Magnetic moments of Na3CrO3 (P213)

The starting structure is that of K3SbO3 (P213), with Sb replaced by Cr, and K replaced by Na.

VASP relaxed the atoms and the lattice in PBE+U, with PBE PAW potentials (O, Na_pv, Cr_pv), a 520 eV cutoff, Gaussian smearing of 0.05 eV, U = 3.7 eV on Cr d and 3×3×3 k-points along the computed cell's own vectors. r2SCAN was run once at that geometry, with no U, from the same starting spins. Its potential for Cr has the 3p shell in the core. The spins are collinear and spin–orbit coupling is left out, so no moment has an orbital part. An atom's moment is the part within a sphere round it, so the atoms' moments needn't add up to the cell's. In a test, such moments on V to Ni lay typically 0.2 to 0.4 μB from measured ordered moments. In a test, a search of spin orders like the one below ended with antiparallel spins for three in four known antiferromagnets, and with parallel ones for seven in eight ferromagnets.

Computing times, on virtual CPUs of a shared Intel Xeon server
Method | k-points | Work | Runs | Total CPU time
PBE+U (VASP) | 3×3×3 | 1 cell of 28 atoms, relaxed | 8 | 97 min
r2SCAN (VASP) | 3×3×3 | 1 cell of 28 atoms, fixed geometry | 1 | 28 min
A total includes any relaxation, mostly from another method's geometry, and further runs for band edges, spin states, other properties or references, whose cells and meshes can differ.

The PBE+U formation energy is against the pure elements, each relaxed by the same method but with no U on Cr. It includes the fitted corrections of Wang et al. (2021) that the Materials Project uses: −0.687 eV for each O and −1.999 eV for each Cr. In a test on known compounds, such values lay typically 0.05 eV per atom from measured enthalpies, and over 0.18 in one case of ten. It doesn't show whether the crystal is stable against other compounds.

The crystal is cubic (P213). Its 28-atom cell in extended XYZ format, in Å:
28
Lattice="7.8672 0 0 0 7.8672 0 0 0 7.8672" pbc="T T T"
O 3.95 6.157 7.073
O 0.017 5.644 0.794
O 3.917 2.223 4.728
O 5.644 0.794 0.017
O 6.157 7.073 3.95
O 7.073 3.95 6.157
O 2.223 4.728 3.917
O 1.71 3.139 7.851
O 3.139 7.851 1.71
O 7.851 1.71 3.139
O 4.728 3.917 2.223
O 0.794 0.017 5.644
Na 7.724 7.724 7.724
Na 4.076 0.143 3.791
Na 3.791 4.076 0.143
Na 0.143 3.791 4.076
Na 2.081 6.015 5.786
Na 1.852 1.852 1.852
Na 2.053 1.88 5.987
Na 1.88 5.987 2.053
Na 5.987 2.053 1.88
Na 5.814 5.814 5.814
Na 6.015 5.786 2.081
Na 5.786 2.081 6.015
Cr 4.177 7.623 0.244
Cr 7.623 0.244 4.177
Cr 0.244 4.177 7.623
Cr 3.69 3.69 3.69

Spin moments in μB, in the same order of atoms:
PBE+U: −0.04 −0.04 −0.04 −0.04 −0.04 −0.04 −0.04 −0.04 −0.04 −0.04 −0.04 −0.04 0.00 0.00 0.00 0.00 0.01 0.01 0.00 0.00 0.00 0.00 0.01 0.01 2.87 2.87 2.87 2.87
r2SCAN: −0.03 −0.03 −0.03 −0.03 −0.03 −0.03 −0.03 −0.03 −0.03 −0.03 −0.03 −0.03 0.00 0.00 0.00 0.00 0.01 0.01 0.00 0.00 0.00 0.00 0.01 0.01 2.74 2.74 2.74 2.74

Property | Method and value
Net spin moment of the 28-atom cell | PBE+U gives 12.00 μB, r2SCAN gives 12.00 μB
Formation energy | PBE+U gives −1.739 eV/atom
Volume | PBE+U gives 17.39 Å³ per atom

In PBE+U the state given has parallel spins, and a gap at the computed k-points. Its spins started with sizes of 4 μB on Cr. The crystal was first relaxed from a start with parallel spins, and two other patterns of signs were then tried at that geometry. The first state is the one given. The nearest other had antiparallel spins that don't cancel, with a net moment of 6.00 μB for this cell, and lay 2 meV per atom of Cr above it. So small a difference leaves the true order open. The relaxation kept the symmetry of the atoms and their starting spins. Any distortions of under 0.02 Å were then averaged out.